Relaxed structures: BaGaGeH

Biaxial strain was applied to BaGaGeH in the (11-20) plane. Positive strain is tensile. The atoms and the rest of the lattice relaxed, so that the only stress is the imposed one.

BaGaGeH (P3m1), relaxed in WC (GPAW):
{"group": "P3m1", "cell": {"a": 4.329, "c": 5.11}, "sites": [["Ba", "1b", "1/3", "2/3", 0.9976], ["Ga", "1a", 0, 0, 0.5447], ["Ge", "1c", "2/3", "1/3", 0.4457], ["H", "1a", 0, 0, 0.8919]]}

BaGaGeH (P3m1), relaxed in PBE+D3 (CP2K):
{"group": "P3m1", "cell": {"a": 4.367, "c": 5.249}, "sites": [["Ba", "1b", "1/3", "2/3", 0.998], ["Ga", "1a", 0, 0, 0.5507], ["Ge", "1c", "2/3", "1/3", 0.4458], ["H", "1a", 0, 0, 0.8854]]}

BaGaGeH (P3m1), +1.5% biaxial strain in the (11-20) plane, relaxed in PBE (VASP) (doubtful):
{"group": "Cm", "cell": {"a": 7.69, "b": 4.349, "c": 5.308, "beta": 90.0}, "sites": [["Ba", "2a", 0.1682, 0.5, 0.9992], ["Ga", "2a", 0.4995, 0.5, 0.4488], ["Ge", "2a", 0.3325, 0, 0.5543], ["H", "2a", 0.4999, 0.5, 0.1178]]}

BaGaGeH (P3m1), +1.5% biaxial strain in the (11-20) plane, relaxed in r2SCAN (GPAW):
{"group": "Cm", "cell": {"a": 7.625, "b": 4.311, "c": 5.34, "beta": 90.0}, "sites": [["Ba", "2a", 0.1683, 0.5, 0.9994], ["Ga", "2a", 0.4994, 0.5, 0.4508], ["Ge", "2a", 0.3324, 0, 0.5497], ["H", "2a", 0.4998, 0.5, 0.1203]]}

BaGaGeH (P3m1), +1.5% biaxial strain in the (11-20) plane, relaxed in PBE+D3 (CP2K):
{"group": "Cm", "cell": {"a": 7.677, "b": 4.343, "c": 5.328, "beta": 90.0}, "sites": [["Ba", "2a", 0.1683, 0.5, 0.0017], ["Ga", "2a", 0.4995, 0.5, 0.4485], ["Ge", "2a", 0.3325, 0, 0.5532], ["H", "2a", 0.4997, 0.5, 0.1167]]}

BaGaGeH (P3m1), +3% biaxial strain in the (11-20) plane, relaxed in PBE (VASP) (doubtful):
{"group": "Cm", "cell": {"a": 7.803, "b": 4.325, "c": 5.387, "beta": 90.0}, "sites": [["Ba", "2a", 0.1698, 0.5, 0.9992], ["Ga", "2a", 0.4987, 0.5, 0.4476], ["Ge", "2a", 0.3316, 0, 0.5537], ["H", "2a", 0.4999, 0.5, 0.1196]]}

BaGaGeH (P3m1), +3% biaxial strain in the (11-20) plane, relaxed in r2SCAN (GPAW):
{"group": "Cm", "cell": {"a": 7.737, "b": 4.288, "c": 5.419, "beta": 90.0}, "sites": [["Ba", "2a", 0.1701, 0.5, 0.9994], ["Ga", "2a", 0.4986, 0.5, 0.4495], ["Ge", "2a", 0.3315, 0, 0.5491], ["H", "2a", 0.4999, 0.5, 0.1221]]}

BaGaGeH (P3m1), +3% biaxial strain in the (11-20) plane, relaxed in PBE+D3 (CP2K):
{"group": "Cm", "cell": {"a": 7.791, "b": 4.32, "c": 5.407, "beta": 90.0}, "sites": [["Ba", "2a", 0.1699, 0.5, 0.0017], ["Ga", "2a", 0.4989, 0.5, 0.4476], ["Ge", "2a", 0.3316, 0, 0.5523], ["H", "2a", 0.4996, 0.5, 0.1185]]}

BaGaGeH (P3m1), +4.5% biaxial strain in the (11-20) plane, relaxed in PBE (VASP) (doubtful):
{"group": "Cm", "cell": {"a": 7.917, "b": 4.3, "c": 5.465, "beta": 90.0}, "sites": [["Ba", "2a", 0.1715, 0.5, 0.0005], ["Ga", "2a", 0.4983, 0.5, 0.4461], ["Ge", "2a", 0.3302, 0, 0.5528], ["H", "2a", 0.4999, 0.5, 0.1207]]}

BaGaGeH (P3m1), +4.5% biaxial strain in the (11-20) plane, relaxed in WC (GPAW):
{"group": "Cm", "cell": {"a": 7.835, "b": 4.252, "c": 5.34, "beta": 90.0}, "sites": [["Ba", "2a", 0.1717, 0.5, 0.002], ["Ga", "2a", 0.4982, 0.5, 0.4506], ["Ge", "2a", 0.3305, 0, 0.5528], ["H", "2a", 0.4996, 0.5, 0.1147]]}

BaGaGeH (P3m1), +4.5% biaxial strain in the (11-20) plane, relaxed in r2SCAN (GPAW):
{"group": "Cm", "cell": {"a": 7.85, "b": 4.265, "c": 5.498, "beta": 90.0}, "sites": [["Ba", "2a", 0.172, 0.5, 0.9997], ["Ga", "2a", 0.4974, 0.5, 0.4482], ["Ge", "2a", 0.3305, 0, 0.5484], ["H", "2a", 0, 0, 0.1239]]}

BaGaGeH (P3m1), +4.5% biaxial strain in the (11-20) plane, relaxed in PBE+D3 (CP2K):
{"group": "Cm", "cell": {"a": 7.904, "b": 4.294, "c": 5.486, "beta": 90.0}, "sites": [["Ba", "2a", 0.1719, 0.5, 0.0027], ["Ga", "2a", 0.4986, 0.5, 0.4469], ["Ge", "2a", 0.3301, 0, 0.5508], ["H", "2a", 0.4994, 0.5, 0.1197]]}

BaGaGeH (P3m1), +4.5% biaxial strain in the (11-20) plane, other dimensions held, relaxed in PBE (VASP) (doubtful):
{"group": "Cm", "cell": {"a": 7.917, "b": 4.374, "c": 5.465, "beta": 90.0}, "sites": [["Ba", "2a", 0.1701, 0.5, 0.9995], ["Ga", "2a", 0.4982, 0.5, 0.4461], ["Ge", "2a", 0.3315, 0, 0.5536], ["H", "2a", 0.0002, 0, 0.1209]]}

BaGaGeH (P3m1), +4.5% biaxial strain in the (11-20) plane, other dimensions held, relaxed in r2SCAN (GPAW):
{"group": "Cm", "cell": {"a": 7.85, "b": 4.337, "c": 5.498, "beta": 90.0}, "sites": [["Ba", "2a", 0.1704, 0.5, 0.9992], ["Ga", "2a", 0.4979, 0.5, 0.448], ["Ge", "2a", 0.3315, 0, 0.5491], ["H", "2a", 0.0002, 0, 0.1238]]}

BaGaGeH (P3m1), +4.5% biaxial strain in the (11-20) plane, other dimensions held, relaxed in PBE+D3 (CP2K):
{"group": "Cm", "cell": {"a": 7.904, "b": 4.367, "c": 5.486, "beta": 90.0}, "sites": [["Ba", "2a", 0.1703, 0.5, 0.0024], ["Ga", "2a", 0.4989, 0.5, 0.4467], ["Ge", "2a", 0.3312, 0, 0.5515], ["H", "2a", 0.4997, 0.5, 0.1196]]}
